Co2PtNiGe8 (C2/m)

The starting structure is that of CoNiSi4 (R-3m), with Si replaced by Ge and half of the Ni replaced by Pt in one ordered arrangement.

The geometry is from r2SCAN (VASP, 500 eV cutoff) under symmetry constraints. Single-point runs followed with LDA (GPAW). Values from PBEsol (VASP) and the machine-learned potential PET-OMat-S follow a separate relaxation.

Computing times, on virtual CPUs of a shared AMD EPYC server
Method | k-points | One run
r2SCAN (VASP) | 8×8×4 | not given
r2SCAN (GPAW) | 8×8×4 | 12 min on 8 CPUs
PBEsol (VASP) | 8×8×4 | not given
LDA (GPAW) | 8×8×4 | 5.2 min on 8 CPUs
PET-OMat-S | n/a | under 1 s on 1 CPU
One run is the wall time to compute the 12-atom cell from scratch, at fixed geometry with those k-points, plus any analysis of its bands, orbitals and charges, which differs between methods.

The properties listed below are for a state with no moment on Co or Ni. The density of states is a broadened average over interpolated bands, and can be 20% or more from the value at the Fermi level itself.

{"space_group": "C2/m (No. 12)", "abc_angstrom": [13.423, 4.036, 6.998], "angles": [90, 99.6, 90], "sites": [["Co", "4i", 0.2524, 0, 0.2543], ["Ni", "2c", 0, 0, 0.5], ["Ge", "4i", 0.6969, 0, 0.0669], ["Ge", "4i", 0.0709, 0, 0.2033], ["Ge", "4i", 0.1904, 0, 0.5644], ["Ge", "4i", 0.4335, 0, 0.3246], ["Pt", "2b", 0, 0.5, 0]]}

Method | Formation energy (eV/atom) | Volume per atom (Å³) | Bulk modulus (GPa) | Density of states within 0.4 eV of E_F (states/eV per atom)
r2SCAN | −0.130 | 15.58 | n/a | 0.29
PBEsol | −0.257 | 15.50 | n/a | 0.33
PET-OMat-S | −0.192 | 16.05 | 119 | n/a
LDA | n/a | n/a | n/a | 0.34

It has no band gap in r2SCAN.

At 0 K, PET-OMat-S finds no imaginary vibration at the zone centre.